Relaxed structures: Hf4Se5Te3

One point defect at a time was put into Hf4Se5Te3: Hf vacancy (next to 3 Se and 3 Te); Te interstitial; H interstitial. The perfect cell has 24 atoms. Its lattice was held, and the atoms relaxed.

A neutral Hf vacancy (next to 3 Se and 3 Te) in Hf4Se5Te3 (Pm), 24-atom cell, relaxed in r2SCAN+D3(BJ):
23
Lattice="-6.4255 0 -6.5291 6.6352 0 -6.73 -6.5304 -7.6731 0.1004" pbc="T T T"
Se -4.677 -5.757 -12.25
Te -1.628 -3.683 -10.966
Te -8.036 -7.252 -10.944
Hf 0.279 -1.688 -9.878
Te -4.754 -4.052 -8.774
Se -4.824 -7.644 -8.617
Se -1.367 -5.73 -7.794
Se -1.362 -1.97 -7.751
Se -8.023 -5.749 -7.432
Hf 0.253 -3.896 -6.679
Hf -6.443 -7.652 -6.599
Hf -12.808 -7.588 -6.492
Hf -6.521 -3.866 -6.543
Se 1.576 -1.924 -5.471
Se -4.981 -5.746 -5.385
Se -4.956 -1.894 -5.403
Te -1.566 -4.243 -4.385
Te -1.783 -0.125 -4.416
Hf 0.099 -1.984 -3.259
Hf -6.508 -5.793 -3.238
Se 1.595 -0.026 -2.292
Te -4.653 -3.835 -2.204
Se -1.489 -1.871 -1.101

A neutral Hf vacancy (next to 3 Se and 3 Te) in Hf4Se5Te3 (Pm), 24-atom cell, relaxed in rVV10:
23
Lattice="-6.4145 0 -6.5984 6.6246 0 -6.8022 -6.5196 -7.7444 0.1019" pbc="T T T"
Se -4.686 -5.808 -12.306
Te -8.076 -7.488 -11.076
Te -1.656 -3.766 -11.101
Hf 0.266 -1.723 -10
Te -4.713 -4.085 -8.892
Se -4.791 -7.715 -8.736
Se -1.389 -5.782 -7.861
Se -1.4 -1.987 -7.831
Se -8.038 -5.807 -7.545
Hf -6.427 -7.716 -6.683
Hf 0.245 -3.909 -6.729
Hf -6.506 -3.914 -6.628
Hf -12.794 -7.675 -6.532
Se -4.894 -1.942 -5.465
Se 1.631 -1.913 -5.538
Se -4.925 -5.8 -5.446
Te -1.811 -0.08 -4.477
Te -1.614 -4.102 -4.444
Hf 0.092 -1.985 -3.31
Hf -6.464 -5.852 -3.249
Se 1.638 -0.021 -2.288
Te -4.6 -3.872 -2.197
Se -1.519 -1.897 -1.114

A neutral Te interstitial in Hf4Se5Te3 (Pm), 24-atom cell, relaxed in r2SCAN+D3(BJ):
25
Lattice="-6.4255 0 -6.5291 6.6352 0 -6.73 -6.5304 -7.6731 0.1004" pbc="T T T"
Se -4.779 -5.915 -11.876
Te -1.525 -3.826 -11.041
Hf -6.639 -6.041 -9.917
Hf 0.43 -2.088 -9.796
Te -1.956 -0.577 -9.818
Te -4.597 -3.992 -8.757
Se -4.835 -7.672 -8.685
Se -1.201 -5.585 -7.844
Se -7.922 -5.745 -7.515
Se -1.229 -2.111 -7.483
Hf -6.385 -3.85 -6.574
Hf -6.22 -0.033 -6.645
Hf 0.16 -0.029 -6.605
Hf 0.393 -3.89 -6.526
Te -2.1 -7.074 -5.57
Se -4.961 -5.738 -5.406
Se 1.726 -1.89 -5.432
Se -4.92 -1.899 -5.332
Te -1.667 -3.802 -4.435
Te -1.707 -0.03 -4.417
Hf -6.432 -5.818 -3.25
Hf 0.144 -1.987 -3.265
Se -4.942 -7.667 -2.142
Te -4.466 -3.962 -2.006
Se -1.423 -1.975 -1.161

A neutral Te interstitial in Hf4Se5Te3 (Pm), 24-atom cell, relaxed in rVV10:
25
Lattice="-6.4145 0 -6.5984 6.6246 0 -6.8022 -6.5196 -7.7444 0.1019" pbc="T T T"
Se -4.715 -5.959 -12.009
Te -1.558 -3.84 -11.164
Hf -6.596 -6.094 -10.027
Hf 0.463 -2.113 -9.912
Te -1.947 -0.574 -9.913
Se 1.744 -0.001 -8.863
Te -4.549 -4.019 -8.843
Se -1.242 -5.624 -7.939
Se -7.947 -5.802 -7.595
Se -1.28 -2.134 -7.54
Hf -6.388 -3.887 -6.656
Hf -6.179 -0.033 -6.702
Hf 0.149 -0.036 -6.676
Hf 0.389 -3.921 -6.604
Te -2.111 -7.157 -5.649
Se -4.944 -5.784 -5.461
Se 1.746 -1.913 -5.486
Se -4.856 -1.93 -5.396
Te -1.7 -3.853 -4.476
Te -1.754 -0.031 -4.459
Hf -6.448 -5.876 -3.293
Hf 0.133 -2.014 -3.293
Se -4.918 -7.729 -2.17
Te -4.426 -4.006 -2.021
Se -1.464 -1.99 -1.172

A neutral H interstitial in Hf4Se5Te3 (Pm), 24-atom cell, relaxed in r2SCAN+D3(BJ):
25
Lattice="-6.4255 0 -6.5291 6.6352 0 -6.73 -6.5304 -7.6731 0.1004" pbc="T T T"
Se -4.882 -5.809 -12.048
Te -1.627 -3.794 -11.116
Hf 0.079 -1.704 -9.905
Hf -6.452 -5.969 -9.805
H -0.549 0 -8.987
Se 1.93 0 -8.857
Te -4.625 -3.897 -8.817
Se -1.379 -5.742 -7.871
Se -1.489 -2.055 -7.777
Se -8.019 -5.618 -7.676
Hf -0.003 0 -6.955
Hf 0.124 -3.878 -6.679
Hf -6.407 -3.795 -6.579
Se 1.531 -1.876 -5.627
Se -5 -5.797 -5.527
Se -4.987 -1.864 -5.419
Te 4.659 0 -4.815
Te -1.76 0 -4.582
Te -1.732 -3.88 -4.487
Hf 0.066 -1.9 -3.415
Hf -6.465 -5.773 -3.315
Se 1.578 0 -2.314
Te -4.73 -3.776 -2.187
Se -1.484 -1.931 -1.241
Hf 0.019 0 -0.14

A neutral H interstitial in Hf4Se5Te3 (Pm), 24-atom cell, relaxed in rVV10:
25
Lattice="-6.4145 0 -6.5984 6.6246 0 -6.8022 -6.5196 -7.7444 0.1019" pbc="T T T"
Se -4.835 -5.86 -12.177
Te -1.655 -3.829 -11.237
Hf 0.077 -1.72 -10.01
Hf -6.442 -6.025 -9.908
H -0.554 0 -9.079
Te -4.585 -3.934 -8.91
Se 1.966 0 -8.948
Se -1.411 -5.798 -7.955
Se -1.527 -2.078 -7.859
Se -8.047 -5.667 -7.757
Hf -0.007 0 -7.032
Hf 0.125 -3.915 -6.751
Hf -6.395 -3.829 -6.649
Se 1.562 -1.893 -5.688
Se -4.957 -5.851 -5.586
Se -4.941 -1.884 -5.477
Te 4.618 0 -4.871
Te -1.792 0 -4.63
Te -1.76 -3.916 -4.537
Hf 0.067 -1.916 -3.452
Hf -6.453 -5.829 -3.35
Se 1.615 0 -2.339
Te -4.69 -3.811 -2.21
Se -1.516 -1.947 -1.254
Hf 0.027 0 -0.139
